Relaxed structures: SnGe6Se3Te4

One point defect at a time was put into SnGe6Se3Te4: Ge vacancy (site 4 of 6); Se vacancy (site 1 of 3). The perfect cell has 42 atoms. Its lattice was held, and the atoms relaxed.

SnGe6Se3Te4 (Cm), relaxed in rVV10:
{"group": "Cm", "cell": {"a": 7.285, "b": 4.201, "c": 25.624, "beta": 95.51}, "sites": [["Ge", "2a", 0.0025, 0, 0.0068], ["Ge", "2a", 0.0687, 0.5, 0.7111], ["Ge", "2a", 0.1414, 0, 0.4319], ["Ge", "2a", 0.2179, 0.5, 0.1534], ["Ge", "2a", 0.3529, 0.5, 0.5636], ["Ge", "2a", 0.4322, 0, 0.3006], ["Se", "2a", 0.2854, 0.5, 0.351], ["Se", "2a", 0.4209, 0.5, 0.7618], ["Se", "2a", 0.4947, 0, 0.4828], ["Sn", "2a", 0.2835, 0, 0.8501], ["Te", "2a", 0.0729, 0, 0.2133], ["Te", "2a", 0.1412, 0.5, 0.9202], ["Te", "2a", 0.208, 0, 0.6238], ["Te", "2a", 0.3569, 0, 0.0666]]}

A neutral Ge vacancy (site 4 of 6) in SnGe6Se3Te4 (Cm), 42-atom cell, relaxed in rVV10:
41
Lattice="-6.3049 3.6356 -0.0023 6.3088 3.6424 0.0046 -2.1168 -1.2221 -25.5068" pbc="T T T"
Te -2.083 1.198 -23.289
Te 2.075 1.198 -23.298
Te 0 4.875 -23.286
Sn -2.108 3.637 -21.512
Sn 2.1 3.634 -21.509
Sn -0.003 -0.002 -21.403
Se -0.012 2.319 -19.475
Se -4.303 2.466 -19.477
Se 4.287 2.475 -19.471
Ge -1.962 1.113 -17.957
Ge 1.934 1.116 -17.957
Ge -0.013 5.022 -17.954
Te -0.014 -0.008 -16.104
Te -2.116 3.631 -15.942
Te 2.09 3.63 -15.94
Ge -4.072 2.314 -14.217
Ge 4.038 2.331 -14.22
Ge -0.028 2.595 -14.215
Se -2.255 1.284 -12.504
Se 2.23 1.287 -12.499
Se -0.012 4.684 -12.501
Ge -2.132 3.624 -11.15
Ge 2.076 3.619 -11.148
Se -4.178 2.414 -9.098
Se 4.176 2.411 -9.092
Se 0.006 2.453 -9.095
Ge -2.134 1.215 -7.836
Ge 2.117 1.222 -7.834
Ge -0.011 4.822 -7.834
Te 0.005 0.003 -5.484
Te -2.088 3.638 -5.5
Te 2.11 3.65 -5.498
Ge -4.206 2.426 -3.986
Ge 0.002 2.423 -3.984
Ge 4.214 2.433 -3.986
Te -2.086 1.217 -1.653
Te 0.015 4.862 -1.651
Te 2.112 1.22 -1.614
Ge -0.004 -0.002 -0.095
Ge -2.079 3.64 -0.108
Ge 2.116 3.658 -0.106

A neutral Se vacancy (site 1 of 3) in SnGe6Se3Te4 (Cm), 42-atom cell, relaxed in rVV10:
41
Lattice="-6.3049 3.6356 -0.0023 6.3088 3.6424 0.0046 -2.1168 -1.2221 -25.5068" pbc="T T T"
Te -2.057 1.241 -23.508
Te 2.148 1.24 -23.499
Te 0.05 4.875 -23.505
Sn 0.039 0.022 -21.707
Sn -2.06 3.663 -21.709
Sn 2.146 3.663 -21.706
Se -4.188 2.44 -19.414
Se 0.023 2.431 -19.412
Se 4.227 2.44 -19.408
Ge -2.08 1.221 -18.119
Ge 2.121 1.224 -18.109
Ge 0.022 4.866 -18.117
Te -0.009 -0.005 -15.849
Te -2.103 3.638 -15.847
Te 2.103 3.638 -15.844
Ge -4.207 2.428 -14.321
Ge 0.004 2.421 -14.319
Ge 4.19 2.419 -14.279
Se -2.14 1.202 -12.209
Se 2.091 1.207 -12.205
Se -0.025 4.824 -12.207
Ge -0.045 -0.026 -10.885
Ge -2.119 3.624 -10.906
Ge 2.083 3.631 -10.904
Se -4.278 2.363 -8.851
Se -0.089 2.392 -8.849
Ge -2.179 0.969 -7.853
Ge -0.246 4.906 -7.85
Ge 1.865 1.077 -7.577
Te 0.012 0.007 -5.533
Te -2.068 3.639 -5.545
Te 2.121 3.667 -5.543
Ge -4.193 2.408 -3.986
Ge -0.007 2.442 -3.984
Ge 4.11 2.373 -3.987
Te -2.037 1.249 -1.775
Te 2.156 1.245 -1.76
Te 0.067 4.889 -1.773
Ge 0.041 0.024 -0.228
Ge -2.05 3.651 -0.235
Ge 2.141 3.678 -0.233
